Relaxed structures: PbF4

One point defect at a time was put into PbF4: F vacancy (1-fold site); F vacancy (2-fold site); Pb vacancy. The perfect cell has 25 atoms. Its lattice was held, and the atoms relaxed.

PbF4 (I4/mmm), relaxed in PBE+D3(BJ) (Quantum ESPRESSO):
{"group": "I4/mmm", "cell": {"a": 4.346, "c": 8.206}, "sites": [["F", "4c", 0, 0.5, 0], ["F", "4e", 0, 0, 0.2423], ["Pb", "2a", 0, 0, 0]]}

A neutral F vacancy (1-fold site) in PbF4 (I4/mmm), 25-atom cell, spin-polarized, relaxed in PBE+D3(BJ) (Quantum ESPRESSO):
{"group": "I4", "cell": {"a": 9.718, "c": 8.206}, "sites": [["F", "2a", 0, 0, 0.3109], ["F", "4b", 0, 0.5, 0.4838], ["F", "8c", 0.0941, 0.7208, 0.2504], ["F", "8c", 0.0985, 0.1989, 0.9763], ["F", "8c", 0.0999, 0.2039, 0.5202], ["F", "8c", 0.1045, 0.689, 0.7361], ["Pb", "2a", 0, 0, 0.0593], ["Pb", "8c", 0.1024, 0.7, 0.493]]}

A neutral F vacancy (1-fold site) in PbF4 (I4/mmm), 25-atom cell, spin-polarized, relaxed in LDA (CP2K):
{"group": "I4", "cell": {"a": 9.39, "c": 7.487}, "sites": [["F", "2a", 0, 0, 0.657], ["F", "4b", 0, 0.5, 0.0199], ["F", "8c", 0.0893, 0.2593, 0.7675], ["F", "8c", 0.0961, 0.8028, 0.0446], ["F", "8c", 0.0986, 0.7912, 0.4616], ["F", "8c", 0.1159, 0.3221, 0.2502], ["Pb", "2a", 0, 0, 0.927], ["Pb", "8c", 0.107, 0.2992, 0.5098]]}

A neutral F vacancy (2-fold site) in PbF4 (I4/mmm), 25-atom cell, relaxed in PBE+D3(BJ) (Quantum ESPRESSO):
{"group": "C2/m", "cell": {"a": 13.743, "b": 8.206, "c": 9.718, "beta": 135.0}, "sites": [["F", "2b", 0, 0.5, 0], ["F", "4h", 0, 0.2544, 0.5], ["F", "4i", 0.0872, 0.5, 0.7894], ["F", "4i", 0.1052, 0, 0.819], ["F", "4i", 0.1974, 0, 0.6074], ["F", "4i", 0.2047, 0.5, 0.6123], ["F", "8j", 0.0978, 0.244, 0.2832], ["F", "8j", 0.1986, 0.2549, 0.096], ["Pb", "2d", 0, 0.5, 0.5], ["Pb", "4i", 0.1064, 0, 0.3202], ["Pb", "4i", 0.1963, 0.5, 0.0896]]}

A neutral F vacancy (2-fold site) in PbF4 (I4/mmm), 25-atom cell, relaxed in LDA (CP2K):
{"group": "C2/m", "cell": {"a": 13.279, "b": 7.487, "c": 9.39, "beta": 135.0}, "sites": [["F", "2b", 0, 0.5, 0], ["F", "4h", 0, 0.2635, 0.5], ["F", "4i", 0.0928, 0.5, 0.391], ["F", "4i", 0.1002, 0, 0.3997], ["F", "4i", 0.2001, 0, 0.7922], ["F", "4i", 0.2068, 0.5, 0.81], ["F", "8j", 0.1013, 0.2362, 0.9029], ["F", "8j", 0.1814, 0.2602, 0.2764], ["Pb", "2c", 0, 0, 0.5], ["Pb", "4i", 0.1061, 0.5, 0.9102], ["Pb", "4i", 0.2143, 0, 0.3198]]}

A neutral Pb vacancy in PbF4 (I4/mmm), 25-atom cell, spin-polarized, relaxed in PBE+D3(BJ) (Quantum ESPRESSO):
{"group": "P-1", "cell": {"a": 8.003, "b": 8.003, "c": 8.003, "alpha": 105.24, "beta": 105.24, "gamma": 118.32}, "sites": [["F", "1c", 0, 0.5, 0], ["F", "1d", 0.5, 0, 0], ["F", "2i", 0.0646, 0.6501, 0.6979], ["F", "2i", 0.0813, 0.7967, 0.3971], ["F", "2i", 0.1575, 0.9472, 0.1045], ["F", "2i", 0.1862, 0.0874, 0.789], ["F", "2i", 0.2577, 0.3554, 0.2111], ["F", "2i", 0.3538, 0.551, 0.9419], ["F", "2i", 0.4256, 0.7242, 0.5859], ["F", "2i", 0.4404, 0.5163, 0.6567], ["F", "2i", 0.4697, 0.8566, 0.3116], ["Pb", "2i", 0.0978, 0.2944, 0.9093], ["Pb", "2i", 0.3006, 0.8966, 0.696]]}
